Relaxed structures: Cs4PF

Biaxial strain was applied to Cs4PF in the (001) plane. Positive strain is tensile. Indices refer to the conventional cell of the ordered crystal (Pmn21). The atoms and the rest of the lattice relaxed, so that the only stress is the imposed one.

Cs4PF (Pmn21), +1.5% biaxial strain in the (001) plane, relaxed in PBEsol (VASP):
{"group": "Pmn2_1", "cell": {"a": 5.762, "b": 8.805, "c": 10.6}, "sites": [["Cs", "2a", 0, 0.2493, 0.5825], ["Cs", "2a", 0, 0.3927, 0.084], ["Cs", "2a", 0, 0.8491, 0.4023], ["Cs", "2a", 0, 0.8503, 0.7643], ["F", "2a", 0, 0.5778, 0.5834], ["P", "2a", 0, 0.0007, 0.0835]]}

Cs4PF (Pmn21), +3% biaxial strain in the (001) plane, relaxed in PBEsol (VASP):
{"group": "Pmn2_1", "cell": {"a": 5.848, "b": 8.935, "c": 10.486}, "sites": [["Cs", "2a", 0, 0.2499, 0.5826], ["Cs", "2a", 0, 0.3893, 0.0839], ["Cs", "2a", 0, 0.8497, 0.4015], ["Cs", "2a", 0, 0.8508, 0.7651], ["F", "2a", 0, 0.576, 0.5834], ["P", "2a", 0, 0.0026, 0.0835]]}

Cs4PF (Pmn21), +4.5% biaxial strain in the (001) plane, relaxed in PBEsol (VASP):
{"group": "Pmn2_1", "cell": {"a": 5.933, "b": 9.065, "c": 10.383}, "sites": [["Cs", "2a", 0, 0.2512, 0.5821], ["Cs", "2a", 0, 0.3858, 0.0845], ["Cs", "2a", 0, 0.8502, 0.4006], ["Cs", "2a", 0, 0.8521, 0.7658], ["F", "2a", 0, 0.5751, 0.5835], ["P", "2a", 0, 0.0046, 0.0835]]}

Cs4PF (Pmn21), +4.5% biaxial strain in the (001) plane, other dimensions held, relaxed in PBEsol (VASP):
{"group": "Pmn2_1", "cell": {"a": 5.933, "b": 9.065, "c": 10.702}, "sites": [["Cs", "2a", 0, 0.2652, 0.5844], ["Cs", "2a", 0, 0.3729, 0.0822], ["Cs", "2a", 0, 0.8601, 0.7621], ["Cs", "2a", 0, 0.8621, 0.4049], ["F", "2a", 0, 0.5913, 0.5831], ["P", "2a", 0, 0.9897, 0.0833]]}
